Relaxed structures: Co2ZrSi2

Films of Co2ZrSi2 with (100) faces were cut to different thicknesses. Each has the bulk's composition, and bare surfaces. Indices refer to the conventional cell of the ordered crystal (I4/mmm). The in-plane lattice was held at the bulk's, and all atoms relaxed.

The (100) surface of Co2ZrSi2 (I4/mmm), 5.6 Å film, relaxed in PBEsol (Quantum ESPRESSO):
15
Lattice="9.5873 0 0 0 3.7022 0 0 0 16.7046" pbc="T T F"
Si 1.22 1.851 6.371
Si 8.368 1.851 6.371
Co 2.393 0 6.554
Co 7.194 0 6.554
Zr 4.794 1.851 6.723
Zr 0 0 8.352
Si 3.593 0 8.352
Si 5.994 0 8.352
Co 2.315 1.851 8.352
Co 7.272 1.851 8.352
Zr 4.794 1.851 9.982
Co 2.393 0 10.151
Co 7.194 0 10.151
Si 1.22 1.851 10.333
Si 8.368 1.851 10.333
